Relaxed structures: Co3Zn2Ge2

Films of Co3Zn2Ge2 with (0001) faces were cut to different thicknesses. Each has the bulk's composition, and bare surfaces. Indices refer to the conventional cell of the ordered crystal (R-3m). The in-plane lattice was held at the bulk's, and all atoms relaxed.

The (0001) surface of Co3Zn2Ge2 (R-3m), 6.4 Å film, relaxed in r2SCAN:
7
Lattice="3.9701 0 0 -1.9851 3.4382 0 0 0 18.1728" pbc="T T F"
Zn 0 2.292 6.641
Co 0 0 7.789
Ge 1.985 1.146 7.922
Co 0 2.292 9.086
Ge 0 0 10.251
Co 1.985 1.146 10.384
Zn 0 2.292 11.532

The (0001) surface of Co3Zn2Ge2 (R-3m), 6.4 Å film, relaxed in PBEsol:
7
Lattice="3.9598 0 0 -1.9799 3.4293 0 0 0 18.1728" pbc="T T F"
Zn 0 2.286 6.63
Co 0 0 7.765
Ge 1.98 1.143 7.956
Co 0 2.286 9.086
Ge 0 0 10.217
Co 1.98 1.143 10.408
Zn 0 2.286 11.543

The (0001) surface of Co3Zn2Ge2 (R-3m), 12.9 Å film, relaxed in r2SCAN:
14
Lattice="3.9701 0 0 -1.9851 3.4382 0 0 0 24.6089" pbc="T T F"
Zn 0 2.292 6.659
Co 0 0 7.757
Ge 1.985 1.146 7.856
Co 0 2.292 9.191
Ge 0 0 10.136
Co 1.985 1.146 10.406
Zn 0 2.292 11.704
Zn 1.985 1.146 12.905
Co 0 2.292 14.203
Ge 0 0 14.473
Co 1.985 1.146 15.417
Ge 0 2.292 16.753
Co 0 0 16.851
Zn 1.985 1.146 17.95

The (0001) surface of Co3Zn2Ge2 (R-3m), 12.9 Å film, relaxed in PBEsol:
14
Lattice="3.9598 0 0 -1.9799 3.4293 0 0 0 24.6089" pbc="T T F"
Zn 0 2.286 6.653
Co 0 0 7.747
Ge 1.98 1.143 7.911
Co 0 2.286 9.191
Ge 0 0 10.136
Co 1.98 1.143 10.421
Zn 0 2.286 11.705
Zn 1.98 1.143 12.904
Co 0 2.286 14.187
Ge 0 0 14.473
Co 1.98 1.143 15.418
Ge 0 2.286 16.697
Co 0 0 16.862
Zn 1.98 1.143 17.956

The (0001) surface of Co3Zn2Ge2 (R-3m), 19.3 Å film, relaxed in r2SCAN:
21
Lattice="3.9701 0 0 -1.9851 3.4382 0 0 0 31.045" pbc="T T F"
Zn 0 2.292 6.64
Co 0 0 7.74
Ge 1.985 1.146 7.82
Co 0 2.292 9.186
Ge 0 0 10.112
Co 1.985 1.146 10.378
Zn 0 2.292 11.689
Zn 1.985 1.146 12.921
Co 0 2.292 14.16
Ge 0 0 14.445
Co 1.985 1.146 15.523
Ge 0 2.292 16.6
Co 0 0 16.885
Zn 1.985 1.146 18.124
Zn 0 0 19.356
Co 1.985 1.146 20.667
Ge 0 2.292 20.933
Co 0 0 21.859
Ge 1.985 1.146 23.225
Co 0 2.292 23.306
Zn 0 0 24.405

The (0001) surface of Co3Zn2Ge2 (R-3m), 19.3 Å film, relaxed in PBEsol:
21
Lattice="3.9598 0 0 -1.9799 3.4293 0 0 0 31.045" pbc="T T F"
Zn 0 2.286 6.645
Co 0 0 7.738
Ge 1.98 1.143 7.909
Co 0 2.286 9.189
Ge 0 0 10.128
Co 1.98 1.143 10.413
Zn 0 2.286 11.699
Zn 1.98 1.143 12.929
Co 0 2.286 14.161
Ge 0 0 14.452
Co 1.98 1.143 15.523
Ge 0 2.286 16.593
Co 0 0 16.884
Zn 1.98 1.143 18.116
Zn 0 0 19.346
Co 1.98 1.143 20.632
Ge 0 2.286 20.917
Co 0 0 21.856
Ge 1.98 1.143 23.136
Co 0 2.286 23.307
Zn 0 0 24.4
